Computed properties of La6Ru6Zn2Cd (Immm)

This crystal was built from La2Ru2Zn (Immm) by replacing 33.3% of the Zn by Cd in an ordered pattern.

Method
Structure relaxed by r2SCAN in the program VASP. Also run on that structure: BEEF-vdW (VASP). Relaxed separately: PBEsol (GPAW) and the machine-learned potential PET-OMat-S.

Computing times, on virtual CPUs of a shared AMD EPYC server
Method | k-points | One run
r2SCAN (VASP) | 6×6×6 | not given
r2SCAN (GPAW) | 6×6×6 | 4.6 h on 8 CPUs
PBEsol (GPAW) | 6×6×6 | 1.7 h on 8 CPUs
BEEF-vdW (VASP) | 6×6×6 | not given
PET-OMat-S | n/a | under 1 s on 1 CPU
One run is the wall time to compute the 15-atom cell from scratch, at fixed geometry with those k-points, plus any analysis of its bands, orbitals and charges, which differs between methods.

BEEF-vdW is a GGA with nonlocal correlation for dispersion forces, fitted with surface chemistry in mind. The density of states is a broadened average over interpolated bands, and can be 20% or more from the value at the Fermi level itself.

Properties
Property | r2SCAN | PBEsol | PET-OMat-S | BEEF-vdW
Formation energy (eV/atom) | −0.263 | −0.183 | −0.210 | n/a
Volume per atom (Å³) | 22.07 | 21.24 | 22.43 | n/a
Density of states within 0.4 eV of E_F (states/eV per atom) | 0.72 | 0.79 | n/a | 0.82

It has no band gap in r2SCAN, and the states at the Fermi level are mainly Ru d.

Stability
At 0 K, PET-OMat-S finds it unstable, with imaginary vibration at the zone centre (down to 42i cm⁻¹). Its r2SCAN energy of mixing from La2Ru2Zn and La2Ru2Cd in the Immm structure is +5 meV/atom.

Structure
data_La6Ru6Zn2Cd
_symmetry_space_group_name_H-M 'Immm'
_symmetry_Int_Tables_number 71
_cell_length_a 5.829
_cell_length_b 8.464
_cell_length_c 13.421
_cell_angle_alpha 90
_cell_angle_beta 90
_cell_angle_gamma 90
loop_
_atom_site_label
_atom_site_fract_x
_atom_site_fract_y
_atom_site_fract_z
Cd1 0 0 0.5
Zn1 0 0 0.1653
Ru1 0.2731 0 0.3259
Ru2 0.2639 0 0
La1 0 0.2913 0.3315
La2 0 0.2851 0